Relaxed structures: Li2O

Films of Li2O with (110) faces were cut to different thicknesses. Each has the bulk's composition, and bare surfaces. The in-plane lattice was held at the bulk's, and all atoms relaxed.

The (110) surface of Li2O (Fm-3m), 4.9 Å film, relaxed in PBE (VASP):
9
Lattice="3.2714 0 0 0 4.6265 0 0 0 16.2715" pbc="T T F"
Li 0 1.27 6.531
Li 0 3.357 6.531
O 1.636 2.313 6.577
O 0 0 8.136
Li 1.636 1.152 8.136
Li 1.636 3.474 8.136
Li 0 1.27 9.74
O 1.636 2.313 9.694
Li 0 3.357 9.74

The (110) surface of Li2O (Fm-3m), 8.2 Å film, relaxed in PBE (VASP):
15
Lattice="3.2714 0 0 0 4.6265 0 0 0 19.5429" pbc="T T F"
Li 0 1.267 6.532
Li 0 3.36 6.532
O 1.636 2.313 6.595
O 0 0 8.089
Li 1.636 1.154 8.136
Li 1.636 3.472 8.136
Li 0 1.166 9.771
O 1.636 2.313 9.771
Li 0 3.46 9.771
Li 1.636 1.154 11.407
Li 1.636 3.472 11.407
O 0 0 11.454
O 1.636 2.313 12.948
Li 0 1.267 13.011
Li 0 3.36 13.011

The (110) surface of Li2O (Fm-3m), 11.5 Å film, relaxed in PBE (VASP):
21
Lattice="3.2714 0 0 0 4.6265 0 0 0 22.8144" pbc="T T F"
Li 0 1.267 6.529
Li 0 3.36 6.529
O 1.636 2.313 6.595
O 0 0 8.08
Li 1.636 1.153 8.134
Li 1.636 3.473 8.134
Li 0 1.162 9.767
O 1.636 2.313 9.783
Li 0 3.464 9.767
O 0 0 11.407
Li 1.636 1.159 11.407
Li 1.636 3.468 11.407
Li 0 1.162 13.047
O 1.636 2.313 13.031
Li 0 3.464 13.047
O 0 0 14.735
Li 1.636 1.153 14.681
Li 1.636 3.473 14.681
O 1.636 2.313 16.219
Li 0 1.267 16.286
Li 0 3.36 16.286

The (110) surface of Li2O (Fm-3m), 14.7 Å film, relaxed in PBE (VASP):
27
Lattice="3.2714 0 0 0 4.6265 0 0 0 26.0859" pbc="T T F"
Li 0 1.267 6.52
Li 0 3.36 6.52
O 1.636 2.313 6.587
O 0 0 8.07
Li 1.636 1.153 8.125
Li 1.636 3.474 8.125
Li 0 1.162 9.758
O 1.636 2.313 9.777
Li 0 3.465 9.758
O 0 0 11.395
Li 1.636 1.158 11.402
Li 1.636 3.469 11.402
Li 0 1.158 13.043
O 1.636 2.313 13.043
Li 0 3.469 13.043
O 0 0 14.69
Li 1.636 1.158 14.684
Li 1.636 3.469 14.684
Li 0 1.162 16.328
O 1.636 2.313 16.309
Li 0 3.465 16.328
O 0 0 18.016
Li 1.636 1.153 17.961
Li 1.636 3.474 17.961
O 1.636 2.313 19.499
Li 0 1.267 19.566
Li 0 3.36 19.566
